Bi2Cl5F (I4/mmm)

Bi2Cl5F was modelled from ScF3 (R32) by replacing Sc by Bi, then replacing 83.3% of the F by Cl in an ordered pattern.

r2SCAN: meta-GGA DFT (VASP), gave the structure
HSE06@PBE: hybrid DFT (GPAW), at the r2SCAN geometry
PBEsol: plane-wave DFT (VASP), relaxed for itself
PET-MAD-S 1.6: machine-learned potential, relaxed for itself

Computing times, on virtual CPUs of a shared server
Method | k-points | One run
r2SCAN (VASP) | 6×6×6 | not given
r2SCAN (GPAW) | 6×6×6 | 6.8 min on 8 CPUs
PBEsol (VASP) | 6×6×6 | not given
GLLB-SC (GPAW) | 6×6×6 | 2.6 min on 2 CPUs
HSE06@PBE (GPAW) | 3×3×3 | 1.8 min on 4 CPUs
PET-MAD-S 1.6 | n/a | under 1 s on 1 CPU
One run is the wall time to compute the 8-atom cell from scratch, at fixed geometry with those k-points, plus any analysis of its bands, orbitals and charges, which differs between methods.

A machine-learned potential finds that this structure, once disturbed, distorts and gains at least 51 meV per atom. Spin-orbit coupling is left out of the properties listed below, though the crystal holds Bi.

The crystal is tetragonal, I4/mmm (No. 139), with a = 7.624 Å, c = 9.898 Å. Its sites are Cl 8f (1/4, 1/4, 1/4), 2a (0, 0, 0); F 2b (0, 0, 1/2); Bi 4e (0, 0, 0.270). Bi has 5 Cl at 2.67 to 2.70 and 1 F at 2.28 Å.

Band gap (eV): r2SCAN gives 1.66, HSE06@PBE gives 1.92, PBEsol gives 1.21
Formation energy (eV/atom): r2SCAN gives −1.274, PBEsol gives −1.168, PET-MAD-S 1.6 gives −1.294
Volume per atom (Å³): r2SCAN gives 35.96, PBEsol gives 35.39, PET-MAD-S 1.6 gives 36.07
Bulk modulus (GPa): PBEsol gives 40, PET-MAD-S 1.6 gives 39
Harmonic-mean electron mass (m_e): r2SCAN gives 0.185, PBEsol gives 0.159
Harmonic-mean hole mass (m_e): r2SCAN gives 0.14, PBEsol gives 0.11
Shear modulus (GPa): PBEsol gives 16, PET-MAD-S 1.6 gives 15

In r2SCAN the gap is direct in this ordered cell; the valence edge is mainly Cl p and Bi s; the conduction edge is mainly Bi p. GLLB-SC in the program GPAW disagrees on the band gap, giving 2.68 eV.

At 0 K, PBEsol finds it unstable, with imaginary vibration at the zone centre (down to 49i cm⁻¹).